Relaxed structures: SnSe

One point defect at a time was put into SnSe: Cu interstitial; O interstitial. The perfect cell has 32 atoms. Its lattice was held, and the atoms relaxed.

A neutral Cu interstitial in SnSe (Fm-3m), 32-atom cell, relaxed in PBEsol (VASP):
{"group": "I-43m", "cell": {"a": 11.901}, "sites": [["Cu", "2a", 0, 0, 0], ["Se", "8c", 0.1228, 0.1228, 0.1228], ["Se", "24g", 0.1204, 0.3736, 0.3736], ["Sn", "8c", 0.1368, 0.1368, 0.8631], ["Sn", "24g", 0.1224, 0.1224, 0.3723]]}

A neutral O interstitial in SnSe (Fm-3m), 32-atom cell, relaxed in PBEsol (VASP):
{"group": "I-43m", "cell": {"a": 11.901}, "sites": [["O", "2a", 0, 0, 0], ["Se", "8c", 0.1401, 0.1401, 0.1401], ["Se", "24g", 0.1205, 0.1205, 0.6275], ["Sn", "8c", 0.1086, 0.1086, 0.8914], ["Sn", "24g", 0.1175, 0.3717, 0.6283]]}
